Tetragonal AlVAs2Br2 from first principles

The starting structure is that of GeS2 (I-42d), with S replaced by equal parts of As and Br and Ge replaced by equal parts of Al and V in one ordered arrangement.

How was it computed?
We optimised the atoms and lattice with plane-wave PBEsol in GPAW, keeping the symmetry. For comparison we relaxed it with the machine-learned potential MACE-MPA-0.

Computing times, on virtual CPUs of a shared server
Method | k-points | One run
PBEsol (GPAW) | 7×7×7 | 1.9 min on 2 CPUs
r2SCAN (VASP) | 7×7×7 | not given
MACE-MPA-0 | n/a | under 1 s on 1 CPU
One run is the wall time to compute the 6-atom cell from scratch, at fixed geometry with those k-points, plus any analysis of its bands, orbitals and charges, which differs between methods.

A machine-learned potential finds that this structure, once disturbed, distorts and gains at least 13 meV per atom. The density of states is a broadened average over interpolated bands, and can be 20% or more from the value at the Fermi level itself. The properties listed below are for a state without spin. A further run found that under PBEsol a magnetic state lies lower, so the missing moment comes from the set-up and isn't that functional's prediction. The formation energy's elemental references include the Br2 molecule.

What does the calculation predict?
Formation energy (eV/atom): PBEsol gives −0.298, MACE-MPA-0 gives −0.334
Volume per atom (Å³): PBEsol gives 22.02, MACE-MPA-0 gives 22.97
Density of states at E_F (states/eV per atom): PBEsol gives 0.93

It has no band gap in PBEsol, and the states at the Fermi level are mainly V d.

What is known of its stability?
At 0 K, MACE-MPA-0 finds a vibration that is very soft or unstable.

Where are the atoms?
data_AlVAs2Br2
_symmetry_space_group_name_H-M 'I-4m2'
_symmetry_Int_Tables_number 119
_cell_length_a 4.97
_cell_length_b 4.97
_cell_length_c 10.7
_cell_angle_alpha 90
_cell_angle_beta 90
_cell_angle_gamma 90
loop_
_atom_site_label
_atom_site_fract_x
_atom_site_fract_y
_atom_site_fract_z
Al1 0 0.5 0.25
V1 0 0 0.5
As1 0 0.5 0.0112
Br1 0 0 0.2605